Relaxed structures: Ga5P3As2

One point defect at a time was put into Ga5P3As2: P vacancy (site 2 of 2); Ga vacancy (next to 3 As and 1 P). The perfect cell has 50 atoms. Its lattice was held, and the atoms relaxed.

A neutral P vacancy (site 2 of 2) in Ga5P3As2 (Imm2), 50-atom cell, spin-polarized, relaxed in r2SCAN:
49
Lattice="7.8333 0 -5.5302 3.9166 0 11.0603 -5.875 -9.791 -2.7651" pbc="T T T"
Ga -0.026 -7.886 -5.523
P 1.98 -7.846 -4.19
P -1.95 -7.837 -4.134
As 1.977 -3.889 -4.135
As 5.867 -3.917 -4.139
Ga 2.003 -5.936 -2.784
Ga 5.849 -1.905 -2.758
Ga 1.958 -1.894 -2.708
As 0.009 -5.881 -1.398
P 3.925 -1.954 -1.369
P 7.855 -1.945 -1.425
As 3.929 -6.15 -1.321
Ga 7.561 0 -0.209
Ga 3.925 -3.976 -0.069
Ga -0.018 -3.838 -0.062
Ga 3.924 -8.39 0.039
Ga -3.858 -7.881 0.021
Ga 0.018 -7.868 0.04
Ga 3.914 0 0.011
Ga 0.04 0 0.064
P -1.93 -7.893 1.388
P 1.964 -7.92 1.384
P 5.871 -7.923 1.391
As 1.959 -3.904 1.362
As 5.884 -3.91 1.367
P 1.993 0 1.407
P 5.879 0 1.401
Ga -1.969 -5.968 2.748
Ga 1.964 -5.956 2.698
Ga 5.857 -5.953 2.703
Ga 2.017 -1.91 2.786
Ga 5.893 -1.923 2.806
Ga 9.799 -1.401 2.804
As 7.834 -5.887 4.127
P 7.839 -1.871 4.149
As 0.019 -5.902 4.16
As 3.909 -5.874 4.157
P 3.945 -1.898 4.153
Ga 0.045 -3.855 5.512
Ga 3.906 -3.823 5.513
Ga 7.839 -3.835 5.463
Ga 0 -7.897 5.587
Ga 3.85 0 5.601
Ga 7.773 0 5.589
P 5.842 0 6.948
P 9.786 0 6.909
As 1.971 -3.641 6.975
Ga 1.966 -5.815 8.227
P 3.912 -1.868 9.686

A neutral P vacancy (site 2 of 2) in Ga5P3As2 (Imm2), 50-atom cell, spin-polarized, relaxed in PBEsol (doubtful):
49
Lattice="7.8196 0 -5.5175 3.9098 0 11.0351 -5.8647 -9.7716 -2.7588" pbc="T T T"
Ga -0.018 -7.884 -5.495
P 1.978 -7.845 -4.177
P -1.949 -7.829 -4.129
As 1.971 -3.877 -4.125
As 5.854 -3.904 -4.123
Ga 2.002 -5.938 -2.79
Ga 1.946 -1.886 -2.699
Ga 5.847 -1.887 -2.736
As 0.005 -5.884 -1.397
P 3.915 -1.943 -1.37
P 7.843 -1.927 -1.418
As 3.917 -6.144 -1.31
Ga 3.915 -3.963 -0.078
Ga -0.027 -3.843 -0.068
Ga 7.814 0 -0.088
Ga 3.917 -8.373 0.035
Ga -3.871 -7.859 0.015
Ga 0.016 -7.883 0.033
Ga 3.939 0 0.017
Ga 0.036 0 0.07
As 1.952 -3.9 1.349
P -1.945 -7.876 1.382
P 1.955 -7.912 1.376
P 5.854 -7.906 1.392
As 5.87 -3.887 1.362
P 1.998 0 1.4
P 5.926 0 1.366
Ga -1.971 -5.955 2.742
Ga 1.962 -5.945 2.688
Ga 5.837 -5.929 2.691
Ga 1.994 -1.913 2.774
Ga 5.88 -1.888 2.792
Ga 9.782 -1.398 2.794
As 7.817 -5.872 4.108
P 3.92 -1.895 4.141
P 7.82 -1.86 4.135
As 0.016 -5.894 4.151
As 3.899 -5.867 4.153
Ga 7.826 -3.826 5.447
Ga 0.048 -3.833 5.486
Ga 3.893 -3.817 5.501
Ga -0.009 -7.886 5.577
Ga 3.768 0 5.561
Ga 7.73 0 5.579
P 5.764 0 6.92
P 9.751 0 6.89
As 1.963 -3.628 6.967
Ga 1.96 -5.809 8.198
P 3.899 -1.866 9.668

A neutral Ga vacancy (next to 3 As and 1 P) in Ga5P3As2 (Imm2), 50-atom cell, spin-polarized, relaxed in r2SCAN:
49
Lattice="7.8333 0 -5.5302 3.9166 0 11.0603 -5.875 -9.791 -2.7651" pbc="T T T"
Ga 7.832 0 -5.493
P -1.953 -7.874 -4.156
P 1.945 -7.892 -4.16
As 5.824 -3.889 -4.157
P 5.873 0.001 -4.143
Ga 1.926 -5.926 -2.855
Ga -1.964 -9.779 -2.739
Ga 5.881 -1.897 -2.721
As -0.019 -5.91 -1.381
As 3.899 -5.891 -1.395
P 3.899 -1.912 -1.397
P 7.848 -1.919 -1.381
Ga -3.912 -7.884 0.028
Ga 0.003 -7.901 0.048
Ga 3.907 -7.911 0.029
Ga 0.001 -3.856 -0.05
Ga 3.938 -3.846 -0.043
Ga 7.836 -0.008 0.03
P -1.961 -7.892 1.385
P 1.966 -7.881 1.402
P 5.86 -7.88 1.385
As 1.961 -3.893 1.409
As 5.913 -3.895 1.396
P 1.961 -0.005 1.393
P 5.869 -0.006 1.385
P 9.794 -0.018 1.381
Ga -1.953 -5.938 2.712
Ga 2.053 -5.937 2.782
Ga 5.794 -5.939 2.759
Ga 5.808 -1.899 2.84
Ga 2.035 -1.897 2.856
As 7.82 -5.894 4.116
P 7.82 -1.914 4.12
As 0.015 -5.888 4.15
P 3.926 -2.026 4.247
As 3.931 -5.701 4.316
Ga 3.916 -7.831 5.507
Ga 0.116 -3.852 5.521
Ga 7.739 -3.855 5.457
Ga 3.916 -0.059 5.523
Ga 0 -7.889 5.568
Ga 7.836 -0.017 5.559
As 2.216 -3.894 6.793
As 5.69 -3.902 6.83
P 5.862 -0.001 6.91
Ga 1.962 -5.878 8.188
Ga 1.961 -1.964 8.287
Ga 5.841 -1.92 8.297
P 3.901 -1.904 9.678

A neutral Ga vacancy (next to 3 As and 1 P) in Ga5P3As2 (Imm2), 50-atom cell, spin-polarized, relaxed in PBEsol:
49
Lattice="7.8196 0 -5.5175 3.9098 0 11.0351 -5.8647 -9.7716 -2.7588" pbc="T T T"
P 0 -9.762 -6.889
Ga 7.823 -0.004 -5.477
P -1.946 -7.857 -4.145
P 1.942 -7.869 -4.148
As 5.8 -3.881 -4.149
Ga 1.926 -5.874 -2.88
Ga -1.959 -9.763 -2.735
Ga 5.872 -1.89 -2.712
As -0.014 -5.899 -1.383
As 3.885 -5.877 -1.397
P 3.886 -1.91 -1.402
P 7.839 -1.913 -1.377
Ga -0.005 -3.847 -0.051
Ga -3.904 -7.865 0.028
Ga 3.902 -7.897 0.027
Ga 3.942 -3.836 -0.043
Ga 7.824 -0.004 0.034
Ga 0.009 -7.886 0.05
P -1.955 -7.887 1.383
P 1.967 -7.866 1.404
P 5.847 -7.863 1.387
As 1.959 -3.886 1.408
As 5.915 -3.889 1.4
P 1.962 -0.009 1.394
P 5.857 -0.012 1.386
P 9.78 -0.023 1.379
Ga -1.948 -5.93 2.704
Ga 2.065 -5.926 2.782
Ga 5.77 -5.929 2.768
Ga 5.793 -1.896 2.849
Ga 2.044 -1.895 2.86
As 0.02 -5.877 4.144
As 7.808 -5.872 4.109
P 7.81 -1.918 4.111
P 3.92 -2.077 4.275
As 3.921 -5.625 4.353
Ga 3.913 -7.798 5.492
Ga 0.133 -3.841 5.51
Ga 7.685 -3.844 5.47
Ga 3.914 -0.075 5.51
Ga 7.826 -0.022 5.547
Ga 0.001 -7.88 5.561
As 2.277 -3.886 6.734
As 5.549 -3.889 6.733
P 5.853 -0.008 6.897
Ga 1.963 -5.854 8.16
Ga 1.963 -1.974 8.263
Ga 5.832 -1.952 8.255
P 3.898 -1.9 9.65
